Relaxed structures: Cd2Pb3Sn3S8

A uniaxial stress strained Cd2Pb3Sn3S8 along [100]. Positive strain is tensile. Indices refer to the conventional cell of the ordered crystal (Pmm2). The atoms and the rest of the lattice relaxed, so that the only stress is the imposed one.

Cd2Pb3Sn3S8 (Pmm2), relaxed in SOGGA (VASP):
{"group": "Pmm2", "cell": {"a": 4.017, "b": 11.426, "c": 8.05}, "sites": [["Cd", "1a", 0, 0, 0.003], ["Cd", "1b", 0, 0.5, 0.4997], ["Pb", "1a", 0, 0, 0.5008], ["Pb", "2h", 0.5, 0.2513, 0.7507], ["S", "1c", 0.5, 0, 0.2343], ["S", "1c", 0.5, 0, 0.7755], ["S", "1d", 0.5, 0.5, 0.2568], ["S", "1d", 0.5, 0.5, 0.7302], ["S", "2g", 0, 0.2471, 0.0076], ["S", "2g", 0, 0.2585, 0.4918], ["Sn", "1b", 0, 0.5, 0.0014], ["Sn", "2h", 0.5, 0.2512, 0.2491]]}

Cd2Pb3Sn3S8 (Pmm2), +0.5% uniaxial strain along [100], relaxed in r2SCAN (VASP):
{"group": "Pmm2", "cell": {"a": 4.107, "b": 11.605, "c": 8.205}, "sites": [["Cd", "1a", 0, 0, 0.0014], ["Cd", "1b", 0, 0.5, 0.5128], ["Pb", "1a", 0, 0, 0.5012], ["Pb", "2h", 0.5, 0.2527, 0.7523], ["S", "1c", 0.5, 0, 0.2335], ["S", "1c", 0.5, 0, 0.7715], ["S", "1d", 0.5, 0.5, 0.2459], ["S", "1d", 0.5, 0.5, 0.7193], ["S", "2g", 0, 0.2452, 0.0064], ["S", "2g", 0, 0.2585, 0.4903], ["Sn", "1b", 0, 0.5, 0.0155], ["Sn", "2h", 0.5, 0.2487, 0.2504]]}

Cd2Pb3Sn3S8 (Pmm2), +0.5% uniaxial strain along [100], relaxed in PBEsol (GPAW):
{"group": "Pmm2", "cell": {"a": 4.05, "b": 11.463, "c": 8.058}, "sites": [["Cd", "1a", 0, 0, 0.0022], ["Cd", "1b", 0, 0.5, 0.5025], ["Pb", "1a", 0, 0, 0.5003], ["Pb", "2h", 0.5, 0.2515, 0.7507], ["S", "1c", 0.5, 0, 0.2339], ["S", "1c", 0.5, 0, 0.7752], ["S", "1d", 0.5, 0.5, 0.2559], ["S", "1d", 0.5, 0.5, 0.7287], ["S", "2g", 0, 0.2467, 0.0071], ["S", "2g", 0, 0.2588, 0.4919], ["Sn", "1b", 0, 0.5, 0.0039], ["Sn", "2h", 0.5, 0.251, 0.2491]]}

Cd2Pb3Sn3S8 (Pmm2), +0.5% uniaxial strain along [100], relaxed in SOGGA (VASP):
{"group": "Pmm2", "cell": {"a": 4.036, "b": 11.42, "c": 8.025}, "sites": [["Cd", "1a", 0, 0, 0.0028], ["Cd", "1b", 0, 0.5, 0.5004], ["Pb", "1a", 0, 0, 0.5008], ["Pb", "2h", 0.5, 0.2514, 0.7507], ["S", "1c", 0.5, 0, 0.2344], ["S", "1c", 0.5, 0, 0.7752], ["S", "1d", 0.5, 0.5, 0.2561], ["S", "1d", 0.5, 0.5, 0.7301], ["S", "2g", 0, 0.2468, 0.0075], ["S", "2g", 0, 0.2587, 0.4918], ["Sn", "1b", 0, 0.5, 0.0019], ["Sn", "2h", 0.5, 0.2511, 0.2491]]}

Cd2Pb3Sn3S8 (Pmm2), +1% uniaxial strain along [100], relaxed in r2SCAN (VASP):
{"group": "Pmm2", "cell": {"a": 4.127, "b": 11.596, "c": 8.187}, "sites": [["Cd", "1a", 0, 0, 0.0014], ["Cd", "1b", 0, 0.5, 0.5136], ["Pb", "1a", 0, 0, 0.5013], ["Pb", "2h", 0.5, 0.2526, 0.7524], ["S", "1c", 0.5, 0, 0.2338], ["S", "1c", 0.5, 0, 0.7711], ["S", "1d", 0.5, 0.5, 0.245], ["S", "1d", 0.5, 0.5, 0.7192], ["S", "2g", 0, 0.2447, 0.0064], ["S", "2g", 0, 0.2588, 0.4903], ["Sn", "1b", 0, 0.5, 0.0155], ["Sn", "2h", 0.5, 0.2488, 0.2504]]}

Cd2Pb3Sn3S8 (Pmm2), +1% uniaxial strain along [100], relaxed in PBEsol (GPAW):
{"group": "Pmm2", "cell": {"a": 4.07, "b": 11.456, "c": 8.037}, "sites": [["Cd", "1a", 0, 0, 0.0021], ["Cd", "1b", 0, 0.5, 0.5029], ["Pb", "1a", 0, 0, 0.5003], ["Pb", "2h", 0.5, 0.2514, 0.7507], ["S", "1c", 0.5, 0, 0.2342], ["S", "1c", 0.5, 0, 0.7749], ["S", "1d", 0.5, 0.5, 0.2553], ["S", "1d", 0.5, 0.5, 0.7288], ["S", "2g", 0, 0.2463, 0.0071], ["S", "2g", 0, 0.2591, 0.4919], ["Sn", "1b", 0, 0.5, 0.004], ["Sn", "2h", 0.5, 0.251, 0.2491]]}

Cd2Pb3Sn3S8 (Pmm2), +1% uniaxial strain along [100], relaxed in SOGGA (VASP):
{"group": "Pmm2", "cell": {"a": 4.056, "b": 11.414, "c": 8.003}, "sites": [["Cd", "1a", 0, 0, 0.0028], ["Cd", "1b", 0, 0.5, 0.5006], ["Pb", "1a", 0, 0, 0.5008], ["Pb", "2h", 0.5, 0.2513, 0.7507], ["S", "1c", 0.5, 0, 0.2347], ["S", "1c", 0.5, 0, 0.775], ["S", "1d", 0.5, 0.5, 0.2558], ["S", "1d", 0.5, 0.5, 0.7303], ["S", "2g", 0, 0.2465, 0.0075], ["S", "2g", 0, 0.259, 0.4918], ["Sn", "1b", 0, 0.5, 0.0019], ["Sn", "2h", 0.5, 0.2511, 0.2491]]}

Cd2Pb3Sn3S8 (Pmm2), +1.5% uniaxial strain along [100], relaxed in r2SCAN (VASP):
{"group": "Pmm2", "cell": {"a": 4.147, "b": 11.586, "c": 8.169}, "sites": [["Cd", "1a", 0, 0, 0.0014], ["Cd", "1b", 0, 0.5, 0.5146], ["Pb", "1a", 0, 0, 0.5012], ["Pb", "2h", 0.5, 0.2525, 0.7525], ["S", "1c", 0.5, 0, 0.2342], ["S", "1c", 0.5, 0, 0.7707], ["S", "1d", 0.5, 0.5, 0.2439], ["S", "1d", 0.5, 0.5, 0.7191], ["S", "2g", 0, 0.2443, 0.0063], ["S", "2g", 0, 0.2592, 0.4903], ["Sn", "1b", 0, 0.5, 0.0155], ["Sn", "2h", 0.5, 0.2488, 0.2505]]}

Cd2Pb3Sn3S8 (Pmm2), +1.5% uniaxial strain along [100], relaxed in PBEsol (GPAW):
{"group": "Pmm2", "cell": {"a": 4.09, "b": 11.448, "c": 8.016}, "sites": [["Cd", "1a", 0, 0, 0.0021], ["Cd", "1b", 0, 0.5, 0.5034], ["Pb", "1a", 0, 0, 0.5003], ["Pb", "2h", 0.5, 0.2514, 0.7507], ["S", "1c", 0.5, 0, 0.2345], ["S", "1c", 0.5, 0, 0.7747], ["S", "1d", 0.5, 0.5, 0.2547], ["S", "1d", 0.5, 0.5, 0.7288], ["S", "2g", 0, 0.246, 0.007], ["S", "2g", 0, 0.2594, 0.4919], ["Sn", "1b", 0, 0.5, 0.0042], ["Sn", "2h", 0.5, 0.251, 0.2491]]}

Cd2Pb3Sn3S8 (Pmm2), +1.5% uniaxial strain along [100], relaxed in SOGGA (VASP):
{"group": "Pmm2", "cell": {"a": 4.076, "b": 11.408, "c": 7.98}, "sites": [["Cd", "1a", 0, 0, 0.0027], ["Cd", "1b", 0, 0.5, 0.5007], ["Pb", "1a", 0, 0, 0.5008], ["Pb", "2h", 0.5, 0.2513, 0.7507], ["S", "1c", 0.5, 0, 0.235], ["S", "1c", 0.5, 0, 0.7748], ["S", "1d", 0.5, 0.5, 0.2555], ["S", "1d", 0.5, 0.5, 0.7306], ["S", "2g", 0, 0.2462, 0.0075], ["S", "2g", 0, 0.2592, 0.4919], ["Sn", "1b", 0, 0.5, 0.0018], ["Sn", "2h", 0.5, 0.2511, 0.2491]]}

Cd2Pb3Sn3S8 (Pmm2), +1.5% uniaxial strain along [100], other dimensions held, relaxed in r2SCAN (VASP):
{"group": "Pmm2", "cell": {"a": 4.147, "b": 11.613, "c": 8.226}, "sites": [["Cd", "1a", 0, 0, 0.0013], ["Cd", "1b", 0, 0.5, 0.5169], ["Pb", "1a", 0, 0, 0.5013], ["Pb", "2h", 0.5, 0.2525, 0.7528], ["S", "1c", 0.5, 0, 0.2342], ["S", "1c", 0.5, 0, 0.7705], ["S", "1d", 0.5, 0.5, 0.2424], ["S", "1d", 0.5, 0.5, 0.7172], ["S", "2g", 0, 0.2439, 0.0059], ["S", "2g", 0, 0.259, 0.4898], ["Sn", "1b", 0, 0.5, 0.0178], ["Sn", "2h", 0.5, 0.2484, 0.2507]]}

Cd2Pb3Sn3S8 (Pmm2), +1.5% uniaxial strain along [100], other dimensions held, relaxed in PBEsol (GPAW):
{"group": "Pmm2", "cell": {"a": 4.09, "b": 11.47, "c": 8.08}, "sites": [["Cd", "1a", 0, 0, 0.0015], ["Cd", "1b", 0, 0.5, 0.5068], ["Pb", "1a", 0, 0, 0.4999], ["Pb", "2h", 0.5, 0.2516, 0.751], ["S", "1c", 0.5, 0, 0.2343], ["S", "1c", 0.5, 0, 0.7743], ["S", "1d", 0.5, 0.5, 0.2525], ["S", "1d", 0.5, 0.5, 0.7266], ["S", "2g", 0, 0.2457, 0.0068], ["S", "2g", 0, 0.2594, 0.4915], ["Sn", "1b", 0, 0.5, 0.0073], ["Sn", "2h", 0.5, 0.2507, 0.2492]]}

Cd2Pb3Sn3S8 (Pmm2), +1.5% uniaxial strain along [100], other dimensions held, relaxed in SOGGA (VASP):
{"group": "Pmm2", "cell": {"a": 4.076, "b": 11.426, "c": 8.049}, "sites": [["Cd", "1a", 0, 0, 0.0024], ["Cd", "1b", 0, 0.5, 0.5028], ["Pb", "1a", 0, 0, 0.5006], ["Pb", "2h", 0.5, 0.2514, 0.7508], ["S", "1c", 0.5, 0, 0.2348], ["S", "1c", 0.5, 0, 0.7745], ["S", "1d", 0.5, 0.5, 0.2541], ["S", "1d", 0.5, 0.5, 0.7291], ["S", "2g", 0, 0.246, 0.0073], ["S", "2g", 0, 0.2593, 0.4917], ["Sn", "1b", 0, 0.5, 0.0039], ["Sn", "2h", 0.5, 0.2509, 0.2491]]}
